Crystal record: NaLi2VF8 (Cmcm)

The starting structure is that of Na3TiF8 (Cmcm), with Ti replaced by V, and the Na on one of its sites replaced by Li.

VASP relaxed the atoms and the lattice in PBE+U, with PBE PAW potentials (Li_sv, F, Na_pv, V_pv), a 520 eV cutoff, Gaussian smearing of 0.05 eV, U = 3.25 eV on V d and 4×4×4 k-points along the computed cell's own vectors. r2SCAN was run once at that geometry, with no U, from the same starting spins. The spins are collinear and spin–orbit coupling is left out, so no moment has an orbital part. An atom's moment is the part within a sphere round it, so the atoms' moments needn't add up to the cell's.

Computing times, on virtual CPUs of a shared server
Method | k-points | Work | Runs | Total CPU time
PBE+U (VASP) | 4×4×4 | 1 cell of 24 atoms, relaxed | 4 | 2.2 h
r2SCAN (VASP) | 4×4×4 | 1 cell of 24 atoms, fixed geometry | 1 | 1.7 h
A total includes any relaxation, mostly from another method's geometry, and further runs for band edges, spin states, other properties or references, whose cells and meshes can differ.

A machine-learned potential finds that the relaxed structure, once disturbed, distorts and gains about 12 meV per atom or more. The atoms moved far, or the cell changed much in shape, as it relaxed. So its bonds may not be those of the starting structure. The PBE+U formation energy is against the pure elements, each relaxed by the same method but with no U on V. It includes the fitted corrections of Wang et al. (2021) that the Materials Project uses: −0.462 eV for each F and −1.700 eV for each V. In a test on known compounds, such values lay typically 0.05 eV per atom from measured enthalpies, and over 0.18 in one case of ten. It doesn't show whether the crystal is stable against other compounds.

The crystal is orthorhombic, Cmcm (No. 63), with a = 7.075 Å, b = 13.810 Å, c = 6.685 Å. These and the sites are of the conventional cell, and the computed one has 24 atoms.

Element | Site | Position | Spin moment in PBE+U (μB) | Spin moment in r2SCAN (μB)
Li | 8g | 0.1776, 0.1375, 1/4 | 0.00 | 0.00
F | 8g | 0.1786, 0.4681, 1/4 | 0.00 | 0.00
F | 8g | 0.1854, 0.2813, 1/4 | 0.00 | 0.00
F | 8f | 0, 0.6303, 0.0209 | 0.00 | 0.00
F | 8f | 0, 0.1070, 0.0594 | 0.00 | 0.00
Na | 4c | 0, 0.0551, 3/4 | 0.00 | 0.00
V | 4c | 0, 0.3736, 1/4 | 0.00 | 0.00

Property | Method and value
Net spin moment of the 24-atom cell | PBE+U gives 0.00 μB, r2SCAN gives 0.01 μB
Formation energy | PBE+U gives −2.954 eV/atom
Volume | PBE+U gives 13.61 Å³ per atom

In PBE+U the state given has no atom with a moment of 0.1 μB or more, and a gap at the computed k-points. Its spins started with sizes of 3 μB on V. The crystal was first relaxed from a start with parallel spins, and one other pattern of signs was then tried at that geometry. That ended with much the same moments as the first. An order that wasn't tried may lie lower. The relaxation kept the symmetry of the atoms and their starting spins. Any distortions of under 0.02 Å were then averaged out.